Crystal record: TiPd2CoSi4 (Pm)

TiPd2CoSi4 was modelled from ZrPd2NiSi4 (Pm; itself made from NiSi by substitution) by replacing Ni by Co, then replacing Zr by Ti.

How was it computed?
Structure relaxed by r2SCAN in the program VASP. Relaxed separately: PBEsol (VASP) and the machine-learned potential PET-OMat-S.

Computing times, on virtual CPUs of a shared Intel Xeon server
Method | k-points | One run
r2SCAN (VASP) | 7×11×7 | not given
r2SCAN (GPAW) | 7×11×7 | 12 min on 8 CPUs
PBEsol (VASP) | 7×11×7 | not given
OFR2 (VASP) | 7×11×7 | not given
PET-OMat-S | n/a | under 1 s on 1 CPU
One run is the wall time to compute the 8-atom cell from scratch, at fixed geometry with those k-points, plus any analysis of its bands, orbitals and charges, which differs between methods.

The properties listed below are for a state with no moment on Co. The density of states is a broadened average over interpolated bands, and can be 20% or more from the value at the Fermi level itself.

Where are the atoms?
The crystal is monoclinic (Pm). Its primitive cell in extended XYZ format, in Å:
8
Lattice="0 1.0584 5.4155 3.6572 0 0 0 5.607 -0.0447" pbc="T T T"
Si 1.829 4.137 4.673
Si 0 1.829 0.609
Si 1.829 5.592 1.788
Si 0 1.47 3.726
Co 1.829 1.945 5.162
Ti 1.829 2.619 2.184
Pd 0 4.63 3.072
Pd 0 4.44 0.269

What does the calculation predict?
Method | Formation energy (eV/atom) | Volume per atom (Å³) | Bulk modulus (GPa) | Density of states at E_F (states/eV per atom)
r2SCAN | −0.403 | 13.90 | n/a | 0.40
PBEsol | −0.553 | 13.56 | n/a | 0.45
PET-OMat-S | −0.445 | 14.02 | 126 | n/a

It has no band gap in r2SCAN.

What is known of its stability?
At 0 K, PET-OMat-S finds it unstable, with imaginary vibration in a supercell of 64 atoms (down to 136i cm⁻¹).